Relaxed structures: Ga3AlSe3S

In Ga3AlSe3S, one Se atom in 18 (site 6 of 6) was replaced by Cl, Sb or Te. All runs used one cell of 48 atoms, in which the atoms and the lattice relaxed.

Ga3AlSe3S (P3m1), relaxed in r2SCAN+D3(BJ):
{"group": "P3m1", "cell": {"a": 3.707, "c": 32.039}, "sites": [["Al", "1a", 0, 0, 0.7141], ["Al", "1c", "2/3", "1/3", 0.2837], ["Ga", "1a", 0, 0, 0.7915], ["Ga", "1b", "1/3", "2/3", 0.045], ["Ga", "1b", "1/3", "2/3", 0.4612], ["Ga", "1b", "1/3", "2/3", 0.537], ["Ga", "1b", "1/3", "2/3", 0.969], ["Ga", "1c", "2/3", "1/3", 0.206], ["S", "1a", 0, 0, 0.0764], ["S", "1b", "1/3", "2/3", 0.1743], ["Se", "1a", 0, 0, 0.9323], ["Se", "1b", "1/3", "2/3", 0.3197], ["Se", "1b", "1/3", "2/3", 0.6781], ["Se", "1b", "1/3", "2/3", 0.8285], ["Se", "1c", "2/3", "1/3", 0.4245], ["Se", "1c", "2/3", "1/3", 0.5737]]}

Ga3AlSe3S (P3m1), relaxed in rVV10:
{"group": "P3m1", "cell": {"a": 3.787, "c": 31.959}, "sites": [["Al", "1a", 0, 0, 0.2866], ["Al", "1b", "1/3", "2/3", 0.716], ["Ga", "1a", 0, 0, 0.208], ["Ga", "1b", "1/3", "2/3", 0.7949], ["Ga", "1c", "2/3", "1/3", 0.0314], ["Ga", "1c", "2/3", "1/3", 0.4622], ["Ga", "1c", "2/3", "1/3", 0.5396], ["Ga", "1c", "2/3", "1/3", 0.9538], ["S", "1a", 0, 0, 0.9218], ["S", "1c", "2/3", "1/3", 0.8272], ["Se", "1a", 0, 0, 0.0691], ["Se", "1b", "1/3", "2/3", 0.4245], ["Se", "1b", "1/3", "2/3", 0.5773], ["Se", "1c", "2/3", "1/3", 0.17], ["Se", "1c", "2/3", "1/3", 0.323], ["Se", "1c", "2/3", "1/3", 0.6796]]}

Cl substituting for Se (site 6 of 6) in Ga3AlSe3S (P3m1), 1 in 18, spin-polarized, relaxed in r2SCAN+D3(BJ):
{"group": "P31m", "cell": {"a": 6.418, "c": 31.998}, "sites": [["Al", "1a", 0, 0, 0.284], ["Al", "2b", "1/3", "2/3", 0.2841], ["Al", "3c", 0, 0.3332, 0.7139], ["Cl", "1a", 0, 0, 0.4257], ["Ga", "1a", 0, 0, 0.2062], ["Ga", "2b", "1/3", "2/3", 0.2063], ["Ga", "3c", 0, 0.3333, 0.7915], ["Ga", "3c", 0, 0.6459, 0.4615], ["Ga", "3c", 0, 0.6626, 0.537], ["Ga", "3c", 0, 0.6667, 0.969], ["Ga", "3c", 0, 0.6667, 0.045], ["S", "3c", 0, 0.3333, 0.0765], ["S", "3c", 0, 0.6665, 0.1745], ["Se", "1a", 0, 0, 0.5722], ["Se", "2b", "1/3", "2/3", 0.422], ["Se", "2b", "1/3", "2/3", 0.5744], ["Se", "3c", 0, "1/3", 0.9322], ["Se", "3c", 0, 0.6666, 0.6779], ["Se", "3c", 0, 0.6667, 0.8285], ["Se", "3c", 0, 0.6672, 0.3202]]}

Cl substituting for Se (site 6 of 6) in Ga3AlSe3S (P3m1), 1 in 18, spin-polarized, relaxed in rVV10:
{"group": "P31m", "cell": {"a": 6.566, "c": 31.943}, "sites": [["Al", "1a", 0, 0, 0.2838], ["Al", "2b", "1/3", "2/3", 0.284], ["Al", "3c", 0, 0.3333, 0.7136], ["Cl", "1a", 0, 0, 0.423], ["Ga", "1a", 0, 0, 0.205], ["Ga", "2b", "1/3", "2/3", 0.2051], ["Ga", "3c", 0, 0.3334, 0.7922], ["Ga", "3c", 0, 0.6497, 0.4602], ["Ga", "3c", 0, 0.6631, 0.5386], ["Ga", "3c", 0, 0.6667, 0.9686], ["Ga", "3c", 0, 0.6667, 0.0463], ["S", "3c", 0, 0.3333, 0.0782], ["S", "3c", 0, 0.6665, 0.1728], ["Se", "1a", 0, 0, 0.5746], ["Se", "2b", "1/3", "2/3", 0.4195], ["Se", "2b", "1/3", "2/3", 0.577], ["Se", "3c", 0, 0.3333, 0.931], ["Se", "3c", 0, 0.6667, 0.6771], ["Se", "3c", 0, 0.6667, 0.8301], ["Se", "3c", 0, 0.6672, 0.3204]]}

Cl substituting for Se (site 6 of 6) in Ga3AlSe3S (P3m1), 1 in 18, spin-polarized, relaxed in r2SCAN+rVV10:
{"group": "P31m", "cell": {"a": 6.421, "c": 31.999}, "sites": [["Al", "1a", 0, 0, 0.2841], ["Al", "2b", "1/3", "2/3", 0.2843], ["Al", "3c", 0, 0.3332, 0.7138], ["Cl", "1a", 0, 0, 0.4254], ["Ga", "1a", 0, 0, 0.2062], ["Ga", "2b", "1/3", "2/3", 0.2063], ["Ga", "3c", 0, 0.3333, 0.7915], ["Ga", "3c", 0, 0.646, 0.4614], ["Ga", "3c", 0, 0.6628, 0.5369], ["Ga", "3c", 0, "2/3", 0.969], ["Ga", "3c", 0, 0.6667, 0.0451], ["S", "3c", 0, 0.3333, 0.0767], ["S", "3c", 0, 0.6665, 0.1744], ["Se", "1a", 0, 0, 0.5723], ["Se", "2b", "1/3", "2/3", 0.4218], ["Se", "2b", "1/3", "2/3", 0.5743], ["Se", "3c", 0, "1/3", 0.9322], ["Se", "3c", 0, 0.6666, 0.6776], ["Se", "3c", 0, 0.6667, 0.8286], ["Se", "3c", 0, 0.6672, 0.3205]]}

Sb substituting for Se (site 6 of 6) in Ga3AlSe3S (P3m1), 1 in 18, relaxed in r2SCAN+D3(BJ):
{"group": "P31m", "cell": {"a": 6.462, "c": 31.764}, "sites": [["Al", "1a", 0, 0, 0.2841], ["Al", "2b", "1/3", "2/3", 0.2838], ["Al", "3c", 0, 0.3334, 0.7131], ["Ga", "1a", 0, 0, 0.2056], ["Ga", "2b", "1/3", "2/3", 0.2054], ["Ga", "3c", 0, 0.3333, 0.7913], ["Ga", "3c", 0, 0.6641, 0.5387], ["Ga", "3c", 0, 0.6667, 0.0451], ["Ga", "3c", 0, 0.6667, 0.9684], ["Ga", "3c", 0, 0.6667, 0.4622], ["S", "3c", 0, 0.3333, 0.0763], ["S", "3c", 0, 0.6669, 0.1737], ["Sb", "1a", 0, 0, 0.4179], ["Se", "1a", 0, 0, 0.5748], ["Se", "2b", "1/3", "2/3", 0.4273], ["Se", "2b", "1/3", "2/3", 0.576], ["Se", "3c", 0, 0.3333, 0.9318], ["Se", "3c", 0, 0.6659, 0.3195], ["Se", "3c", 0, 0.6667, 0.8283], ["Se", "3c", 0, 0.6667, 0.6775]]}

Sb substituting for Se (site 6 of 6) in Ga3AlSe3S (P3m1), 1 in 18, relaxed in rVV10:
{"group": "P31m", "cell": {"a": 6.601, "c": 31.756}, "sites": [["Al", "1a", 0, 0, 0.2838], ["Al", "2b", "1/3", "2/3", 0.2835], ["Al", "3c", 0, 0.3334, 0.7127], ["Ga", "1a", 0, 0, 0.2044], ["Ga", "2b", "1/3", "2/3", 0.2041], ["Ga", "3c", 0, 0.3334, 0.7919], ["Ga", "3c", 0, 0.6642, 0.5398], ["Ga", "3c", 0, 0.6667, 0.0461], ["Ga", "3c", 0, 0.6667, 0.9679], ["Ga", "3c", 0, 0.6692, 0.4616], ["S", "3c", 0, 0.3333, 0.0779], ["S", "3c", 0, 0.6669, 0.1719], ["Sb", "1a", 0, 0, 0.4159], ["Se", "1a", 0, 0, 0.577], ["Se", "2b", "1/3", "2/3", 0.4261], ["Se", "2b", "1/3", "2/3", 0.5782], ["Se", "3c", 0, 0.3333, 0.9304], ["Se", "3c", 0, 0.6659, 0.3196], ["Se", "3c", 0, 0.6667, 0.8299], ["Se", "3c", 0, 0.6667, 0.6768]]}

Sb substituting for Se (site 6 of 6) in Ga3AlSe3S (P3m1), 1 in 18, relaxed in r2SCAN+rVV10:
{"group": "P31m", "cell": {"a": 6.465, "c": 31.766}, "sites": [["Al", "1a", 0, 0, 0.2843], ["Al", "2b", "1/3", "2/3", 0.2839], ["Al", "3c", 0, 0.3334, 0.713], ["Ga", "1a", 0, 0, 0.2057], ["Ga", "2b", "1/3", "2/3", 0.2054], ["Ga", "3c", 0, 0.3333, 0.7913], ["Ga", "3c", 0, 0.6641, 0.5386], ["Ga", "3c", 0, 0.6663, 0.462], ["Ga", "3c", 0, 0.6667, 0.0451], ["Ga", "3c", 0, 0.6667, 0.9684], ["S", "3c", 0, 0.3333, 0.0765], ["S", "3c", 0, 0.6669, 0.1736], ["Sb", "1a", 0, 0, 0.4179], ["Se", "1a", 0, 0, 0.5747], ["Se", "2b", "1/3", "2/3", 0.427], ["Se", "2b", "1/3", "2/3", 0.576], ["Se", "3c", 0, 0.3333, 0.9318], ["Se", "3c", 0, 0.6659, 0.3198], ["Se", "3c", 0, 0.6667, 0.8284], ["Se", "3c", 0, 0.6667, 0.6772]]}

Te substituting for Se (site 6 of 6) in Ga3AlSe3S (P3m1), 1 in 18, relaxed in r2SCAN+D3(BJ):
{"group": "P31m", "cell": {"a": 6.445, "c": 32.147}, "sites": [["Al", "1a", 0, 0, 0.2819], ["Al", "2b", "1/3", "2/3", 0.2817], ["Al", "3c", 0, 0.3334, 0.7149], ["Ga", "1a", 0, 0, 0.2044], ["Ga", "2b", "1/3", "2/3", 0.2042], ["Ga", "3c", 0, 0.3334, 0.7922], ["Ga", "3c", 0, 0.6559, 0.4636], ["Ga", "3c", 0, 0.6635, 0.5391], ["Ga", "3c", 0, 0.6667, 0.0443], ["Ga", "3c", 0, 0.6667, 0.9686], ["S", "3c", 0, 0.3333, 0.0754], ["S", "3c", 0, 0.6669, 0.1729], ["Se", "1a", 0, 0, 0.5744], ["Se", "2b", "1/3", "2/3", 0.4266], ["Se", "2b", "1/3", "2/3", 0.576], ["Se", "3c", 0, 0.3333, 0.9322], ["Se", "3c", 0, 0.6659, 0.3174], ["Se", "3c", 0, 0.6667, 0.8288], ["Se", "3c", 0, 0.6668, 0.6793], ["Te", "1a", 0, 0, 0.421]]}

Te substituting for Se (site 6 of 6) in Ga3AlSe3S (P3m1), 1 in 18, relaxed in rVV10:
{"group": "P31m", "cell": {"a": 6.583, "c": 32.068}, "sites": [["Al", "1a", 0, 0, 0.2821], ["Al", "2b", "1/3", "2/3", 0.2819], ["Al", "3c", 0, 0.3334, 0.7143], ["Ga", "1a", 0, 0, 0.2035], ["Ga", "2b", "1/3", "2/3", 0.2033], ["Ga", "3c", 0, 0.3334, 0.7927], ["Ga", "3c", 0, 0.6564, 0.4628], ["Ga", "3c", 0, 0.6637, 0.5399], ["Ga", "3c", 0, 0.6667, 0.0455], ["Ga", "3c", 0, 0.6667, 0.9682], ["S", "3c", 0, 0.3333, 0.0772], ["S", "3c", 0, 0.6669, 0.1713], ["Se", "1a", 0, 0, 0.5762], ["Se", "2b", "1/3", "2/3", 0.4248], ["Se", "2b", "1/3", "2/3", 0.5778], ["Se", "3c", 0, 0.3333, 0.9308], ["Se", "3c", 0, 0.6658, 0.3181], ["Se", "3c", 0, 0.6667, 0.8304], ["Se", "3c", 0, 0.6668, 0.6783], ["Te", "1a", 0, 0, 0.4191]]}

Te substituting for Se (site 6 of 6) in Ga3AlSe3S (P3m1), 1 in 18, relaxed in r2SCAN+rVV10:
{"group": "P31m", "cell": {"a": 6.447, "c": 32.158}, "sites": [["Al", "1a", 0, 0, 0.2818], ["Al", "2b", "1/3", "2/3", 0.2816], ["Al", "3c", 0, 0.3334, 0.715], ["Ga", "1a", 0, 0, 0.2042], ["Ga", "2b", "1/3", "2/3", 0.2041], ["Ga", "3c", 0, 0.3334, 0.7923], ["Ga", "3c", 0, 0.6558, 0.4636], ["Ga", "3c", 0, 0.6634, 0.5391], ["Ga", "3c", 0, 0.6667, 0.0443], ["Ga", "3c", 0, 0.6667, 0.9686], ["S", "3c", 0, 0.3333, 0.0755], ["S", "3c", 0, 0.6669, 0.1726], ["Se", "1a", 0, 0, 0.5744], ["Se", "2b", "1/3", "2/3", 0.4265], ["Se", "2b", "1/3", "2/3", 0.5761], ["Se", "3c", 0, 0.3333, 0.9322], ["Se", "3c", 0, 0.6659, 0.3174], ["Se", "3c", 0, 0.6667, 0.8291], ["Se", "3c", 0, 0.6668, 0.6793], ["Te", "1a", 0, 0, 0.4209]]}
